Crystal record: Ti2MoB6 (P6/mmm)

This crystal was derived from Ti2TaB6 (P6/mmm) by replacing Ta by Mo.

How was it computed?
r2SCAN: meta-GGA DFT, gave the structure
PBEsol: plane-wave DFT, relaxed for itself

Computing times, on virtual CPUs of a shared AMD EPYC server
Method | k-points | One run
r2SCAN | 7×7×9 | 17 s on 1 CPU
PBEsol | 7×7×9 | 14 s on 1 CPU
HSE06 | 7×7×9 | 27 s on 4 CPUs
One run is the wall time to compute the 9-atom cell from scratch, at fixed geometry with those k-points, plus any analysis of its bands, orbitals and charges, which differs between methods.

The resistivity is only the part that phonons cause in a perfect, ordered crystal, by the Boltzmann equation with harmonic phonons and no thermal expansion. In tests, half of 74 compounds measured 1.1 to 2 times r2SCAN's value, or 1.2 to 2.1 times PBEsol's, in part from their defects. A quarter measured more, carbides often several times as much, and a few about a third less than was computed. The mean over directions is the inverse of the mean conductivity, and is near a polycrystal's value.

Where are the atoms?
data_Ti2MoB6
_symmetry_space_group_name_H-M 'P6/mmm'
_symmetry_Int_Tables_number 191
_cell_length_a 5.268
_cell_length_b 5.268
_cell_length_c 3.195
_cell_angle_alpha 90
_cell_angle_beta 90
_cell_angle_gamma 120
loop_
_atom_site_label
_atom_site_fract_x
_atom_site_fract_y
_atom_site_fract_z
B1 0 0.3354 0.5
Ti1 0.3333 0.6667 0
Mo1 0 0 0

What does the calculation predict?
Formation energy (eV/atom): r2SCAN gives −0.865, PBEsol gives −0.897
Volume per atom (Å³): r2SCAN gives 8.53, PBEsol gives 8.41
Resistivity from phonons at 300 K (mean over directions), in μΩ cm: PBEsol gives 11.64
Bulk modulus (GPa): PBEsol gives 288

It has no band gap in r2SCAN, and the states at the Fermi level are mainly Ti d and Mo d. It has none in HSE06 either.

What is known of its stability?
At 0 K, r2SCAN finds an imaginary vibration in a supercell of 144 atoms, which may only come from too few k-points, though PBEsol finds no imaginary vibration in a supercell of 144 atoms.